Relaxed structures: Hf4AuC2P

Films of Hf4AuC2P with (11-20) faces were cut to different thicknesses. Each has the bulk's composition, and bare surfaces. Indices refer to the conventional cell of the ordered crystal (P-6m2). The in-plane lattice was held at the bulk's, and all atoms relaxed.

Hf4AuC2P (P-6m2), relaxed in PBEsol:
{"group": "P-6m2", "cell": {"a": 3.321, "c": 12.902}, "sites": [["Au", "1e", "2/3", "1/3", 0], ["C", "2h", "1/3", "2/3", 0.2648], ["Hf", "2g", 0, 0, 0.1674], ["Hf", "2i", "2/3", "1/3", 0.3627], ["P", "1b", 0, 0, 0.5]]}

The (11-20) surface of Hf4AuC2P (P-6m2), 5.0 Å film, relaxed in r2SCAN:
24
Lattice="12.8891 0 0 0 5.824 0 0 0 16.3208" pbc="T T F"
P 6.445 1.285 6.25
Au 0 2.695 6.329
Hf 2.219 0.8 6.574
Hf 10.67 0.8 6.574
Hf 4.532 2.982 6.557
Hf 8.357 2.982 6.557
C 3.39 4.855 6.65
C 9.499 4.855 6.65
Hf 4.747 0.031 8.16
Hf 8.142 0.031 8.16
Au 0 0.082 8.16
C 3.376 1.93 8.16
C 9.513 1.93 8.16
Hf 2.074 3.932 8.16
P 6.445 3.862 8.16
Hf 10.815 3.932 8.16
Hf 2.219 0.8 9.747
Hf 10.67 0.8 9.747
C 3.39 4.855 9.67
C 9.499 4.855 9.67
Hf 4.532 2.982 9.763
Hf 8.357 2.982 9.763
Au 0 2.695 9.992
P 6.445 1.285 10.071

The (11-20) surface of Hf4AuC2P (P-6m2), 5.0 Å film, relaxed in PBEsol:
24
Lattice="12.9021 0 0 0 5.7515 0 0 0 16.3208" pbc="T T F"
P 6.451 1.248 6.32
Au 0 2.691 6.425
Hf 2.222 0.801 6.597
Hf 10.68 0.801 6.597
Hf 4.548 2.94 6.575
Hf 8.355 2.94 6.575
C 3.4 4.797 6.646
C 9.502 4.797 6.646
Hf 4.756 0.033 8.16
Hf 8.146 0.033 8.16
Au 0 0.073 8.16
C 3.38 1.907 8.16
C 9.522 1.907 8.16
P 6.451 3.785 8.16
Hf 2.096 3.873 8.16
Hf 10.806 3.873 8.16
Hf 2.222 0.801 9.724
Hf 10.68 0.801 9.724
Hf 4.548 2.94 9.745
Hf 8.355 2.94 9.745
C 3.4 4.797 9.675
C 9.502 4.797 9.675
Au 0 2.691 9.896
P 6.451 1.248 10.001

The (11-20) surface of Hf4AuC2P (P-6m2), 6.6 Å film, relaxed in r2SCAN:
32
Lattice="12.8891 0 0 0 5.824 0 0 0 17.9812" pbc="T T F"
P 6.445 1.211 6.169
Hf 2.248 0.772 6.587
Hf 10.641 0.772 6.587
Hf 4.639 3.016 6.57
Hf 8.25 3.016 6.57
C 3.451 4.86 6.635
C 9.438 4.86 6.635
Au 0 2.556 7.153
Au 0 5.643 7.867
Hf 4.768 0.087 8.066
Hf 8.122 0.087 8.066
C 3.464 1.989 8.07
C 9.425 1.989 8.07
P 6.445 3.928 8.071
Hf 2.227 3.961 8.231
Hf 10.662 3.961 8.231
Hf 2.227 1.049 9.75
Hf 10.662 1.049 9.75
P 6.445 1.016 9.91
Hf 4.768 2.999 9.915
Hf 8.122 2.999 9.915
C 3.464 4.901 9.912
C 9.425 4.901 9.912
Au 0 2.731 10.114
Au 0 5.468 10.828
C 3.451 1.948 11.346
C 9.438 1.948 11.346
Hf 4.639 0.104 11.411
Hf 8.25 0.104 11.411
Hf 2.248 3.684 11.394
Hf 10.641 3.684 11.394
P 6.445 4.123 11.812

The (11-20) surface of Hf4AuC2P (P-6m2), 6.6 Å film, relaxed in PBEsol:
32
Lattice="12.9021 0 0 0 5.7515 0 0 0 17.9812" pbc="T T F"
P 6.451 1.183 6.242
Hf 2.269 0.795 6.6
Hf 10.633 0.795 6.6
Hf 4.65 2.978 6.583
Hf 8.252 2.978 6.583
C 3.455 4.805 6.645
C 9.447 4.805 6.645
Au 0 2.497 7.316
Au 0 5.527 7.781
Hf 4.767 0.082 8.091
Hf 8.135 0.082 8.091
C 3.478 1.97 8.087
C 9.424 1.97 8.087
P 6.451 3.873 8.083
Hf 2.24 3.918 8.238
Hf 10.662 3.918 8.238
Hf 2.24 1.042 9.743
Hf 10.662 1.042 9.743
P 6.451 0.998 9.899
Hf 4.767 2.958 9.89
Hf 8.135 2.958 9.89
C 3.478 4.846 9.894
C 9.424 4.846 9.894
Au 0 2.652 10.2
Au 0 5.373 10.665
C 3.455 1.929 11.336
C 9.447 1.929 11.336
Hf 4.65 0.103 11.399
Hf 8.252 0.103 11.399
Hf 2.269 3.671 11.381
Hf 10.633 3.671 11.381
P 6.451 4.058 11.739

The (11-20) surface of Hf4AuC2P (P-6m2), 8.3 Å film, relaxed in r2SCAN:
40
Lattice="12.8891 0 0 0 5.824 0 0 0 19.6415" pbc="T T F"
P 6.445 1.245 6.109
Au 0 2.812 6.337
Hf 4.604 2.995 6.566
Hf 8.285 2.995 6.566
C 3.344 4.854 6.645
C 9.545 4.854 6.645
Hf 2.078 0.771 6.684
Hf 10.811 0.771 6.684
P 6.445 3.907 8.046
Hf 4.721 0.044 8.079
Hf 8.168 0.044 8.079
C 3.423 1.94 8.064
C 9.466 1.94 8.064
Hf 2.149 3.898 8.215
Hf 10.74 3.898 8.215
Au 0 5.734 8.256
Hf 2.242 0.984 9.821
P 6.445 1.017 9.821
Hf 10.647 0.984 9.821
Au 0 2.751 9.821
Hf 4.683 2.938 9.821
Hf 8.206 2.938 9.821
C 3.482 4.878 9.821
C 9.407 4.878 9.821
Hf 2.149 3.898 11.427
Hf 10.74 3.898 11.427
Au 0 5.734 11.385
Hf 4.721 0.044 11.563
Hf 8.168 0.044 11.563
C 3.423 1.94 11.578
C 9.466 1.94 11.578
P 6.445 3.907 11.596
Hf 2.078 0.771 12.958
Hf 10.811 0.771 12.958
C 3.344 4.854 12.997
C 9.545 4.854 12.997
Hf 4.604 2.995 13.075
Hf 8.285 2.995 13.075
Au 0 2.812 13.304
P 6.445 1.245 13.532

The (11-20) surface of Hf4AuC2P (P-6m2), 8.3 Å film, relaxed in PBEsol:
40
Lattice="12.9021 0 0 0 5.7515 0 0 0 19.6415" pbc="T T F"
P 6.451 1.209 6.212
Au 0 2.853 6.484
Hf 4.6 2.945 6.587
Hf 8.303 2.945 6.587
Hf 2.095 0.782 6.706
Hf 10.807 0.782 6.706
C 3.356 4.794 6.663
C 9.546 4.794 6.663
Hf 4.73 0.035 8.097
Hf 8.173 0.035 8.097
C 3.424 1.912 8.095
C 9.478 1.912 8.095
P 6.451 3.832 8.069
Hf 2.158 3.846 8.223
Hf 10.744 3.846 8.223
Au 0 5.672 8.268
Hf 2.246 0.961 9.821
P 6.451 0.994 9.821
Hf 10.656 0.961 9.821
Au 0 2.719 9.821
Hf 4.684 2.897 9.821
Hf 8.218 2.897 9.821
C 3.481 4.813 9.821
C 9.421 4.813 9.821
Hf 2.158 3.846 11.419
Hf 10.744 3.846 11.419
Au 0 5.672 11.374
Hf 4.73 0.035 11.544
Hf 8.173 0.035 11.544
C 3.424 1.912 11.547
C 9.478 1.912 11.547
P 6.451 3.832 11.573
Hf 2.095 0.782 12.936
Hf 10.807 0.782 12.936
C 3.356 4.794 12.979
C 9.546 4.794 12.979
Hf 4.6 2.945 13.055
Hf 8.303 2.945 13.055
Au 0 2.853 13.157
P 6.451 1.209 13.429
